Relaxed structures: YCuO2

Biaxial strain was applied to YCuO2 in the (10-10) plane. Positive strain is tensile. The atoms and the rest of the lattice relaxed, so that the only stress is the imposed one.

YCuO2 (P63/mmc), relaxed in WC (Quantum ESPRESSO):
{"group": "P6_3/mmc", "cell": {"a": 3.516, "c": 11.277}, "sites": [["Cu", "2c", "1/3", "2/3", 0.25], ["O", "4f", "1/3", "2/3", 0.0899], ["Y", "2a", 0, 0, 0]]}

YCuO2 (P63/mmc), -1.6% biaxial strain in the (10-10) plane, relaxed in r2SCAN (VASP):
{"group": "Cmcm", "cell": {"a": 3.474, "b": 6.199, "c": 11.186}, "sites": [["Cu", "4c", 0, 0.3316, 0.75], ["O", "8f", 0, 0.3311, 0.5893], ["Y", "4a", 0, 0, 0]]}

YCuO2 (P63/mmc), -1.6% biaxial strain in the (10-10) plane, relaxed in PBEsol (VASP):
{"group": "Cmcm", "cell": {"a": 3.456, "b": 6.169, "c": 11.105}, "sites": [["Cu", "4c", 0, 0.332, 0.75], ["O", "8f", 0, 0.331, 0.589], ["Y", "4a", 0, 0, 0]]}

YCuO2 (P63/mmc), -1.6% biaxial strain in the (10-10) plane, relaxed in WC (SIESTA):
{"group": "Cmcm", "cell": {"a": 3.46, "b": 6.176, "c": 11.153}, "sites": [["Cu", "4c", 0, 0.332, 0.75], ["O", "8f", 0, 0.3309, 0.5886], ["Y", "4a", 0, 0, 0]]}

YCuO2 (P63/mmc), -0.8% biaxial strain in the (10-10) plane, relaxed in r2SCAN (VASP):
{"group": "Cmcm", "cell": {"a": 3.503, "b": 6.157, "c": 11.277}, "sites": [["Cu", "4c", 0, 0.3322, 0.75], ["O", "8f", 0, 0.3322, 0.5898], ["Y", "4a", 0, 0, 0]]}

YCuO2 (P63/mmc), -0.8% biaxial strain in the (10-10) plane, relaxed in PBEsol (VASP):
{"group": "Cmcm", "cell": {"a": 3.484, "b": 6.125, "c": 11.195}, "sites": [["Cu", "4c", 0, 0.3326, 0.75], ["O", "8f", 0, 0.3322, 0.5895], ["Y", "4a", 0, 0, 0]]}

YCuO2 (P63/mmc), -0.8% biaxial strain in the (10-10) plane, relaxed in WC (SIESTA):
{"group": "Cmcm", "cell": {"a": 3.488, "b": 6.134, "c": 11.244}, "sites": [["Cu", "4c", 0, 0.3325, 0.75], ["O", "8f", 0, 0.3321, 0.5891], ["Y", "4a", 0, 0, 0]]}

YCuO2 (P63/mmc), +0.8% biaxial strain in the (10-10) plane, relaxed in r2SCAN (VASP):
{"group": "Cmcm", "cell": {"a": 3.559, "b": 6.075, "c": 11.459}, "sites": [["Cu", "4c", 0, 0.3342, 0.75], ["O", "8f", 0, 0.3344, 0.5907], ["Y", "4a", 0, 0, 0]]}

YCuO2 (P63/mmc), +0.8% biaxial strain in the (10-10) plane, relaxed in PBEsol (VASP):
{"group": "Cmcm", "cell": {"a": 3.54, "b": 6.041, "c": 11.376}, "sites": [["Cu", "4c", 0, 0.3341, 0.75], ["O", "8f", 0, 0.3345, 0.5905], ["Y", "4a", 0, 0, 0]]}

YCuO2 (P63/mmc), +0.8% biaxial strain in the (10-10) plane, relaxed in WC (SIESTA):
{"group": "Cmcm", "cell": {"a": 3.544, "b": 6.048, "c": 11.425}, "sites": [["Cu", "4c", 0, 0.3342, 0.75], ["O", "8f", 0, 0.3345, 0.59], ["Y", "4a", 0, 0, 0]]}

YCuO2 (P63/mmc), +1.6% biaxial strain in the (10-10) plane, relaxed in r2SCAN (VASP):
{"group": "Cmcm", "cell": {"a": 3.587, "b": 6.033, "c": 11.55}, "sites": [["Cu", "4c", 0, 0.3355, 0.75], ["O", "8f", 0, 0.3355, 0.5911], ["Y", "4a", 0, 0, 0]]}

YCuO2 (P63/mmc), +1.6% biaxial strain in the (10-10) plane, relaxed in PBEsol (VASP):
{"group": "Cmcm", "cell": {"a": 3.568, "b": 6.0, "c": 11.466}, "sites": [["Cu", "4c", 0, 0.3348, 0.75], ["O", "8f", 0, 0.3356, 0.5909], ["Y", "4a", 0, 0, 0]]}

YCuO2 (P63/mmc), +1.6% biaxial strain in the (10-10) plane, relaxed in WC (Quantum ESPRESSO):
{"group": "Cmcm", "cell": {"a": 3.572, "b": 6.006, "c": 11.457}, "sites": [["Cu", "4c", 0, 0.3349, 0.75], ["O", "8f", 0, 0.3357, 0.5909], ["Y", "4a", 0, 0, 0]]}

YCuO2 (P63/mmc), +1.6% biaxial strain in the (10-10) plane, other dimensions held, relaxed in r2SCAN (VASP):
{"group": "Cmcm", "cell": {"a": 3.587, "b": 6.116, "c": 11.55}, "sites": [["Cu", "4c", 0, 0.3338, 0.75], ["O", "8f", 0, 0.3343, 0.5907], ["Y", "4a", 0, 0, 0]]}

YCuO2 (P63/mmc), +1.6% biaxial strain in the (10-10) plane, other dimensions held, relaxed in PBEsol (VASP):
{"group": "Cmcm", "cell": {"a": 3.568, "b": 6.082, "c": 11.466}, "sites": [["Cu", "4c", 0, 0.3341, 0.75], ["O", "8f", 0, 0.3344, 0.5905], ["Y", "4a", 0, 0, 0]]}

YCuO2 (P63/mmc), +1.6% biaxial strain in the (10-10) plane, other dimensions held, relaxed in WC (SIESTA):
{"group": "Cmcm", "cell": {"a": 3.572, "b": 6.09, "c": 11.516}, "sites": [["Cu", "4c", 0, 0.3342, 0.75], ["O", "8f", 0, 0.3345, 0.5901], ["Y", "4a", 0, 0, 0]]}
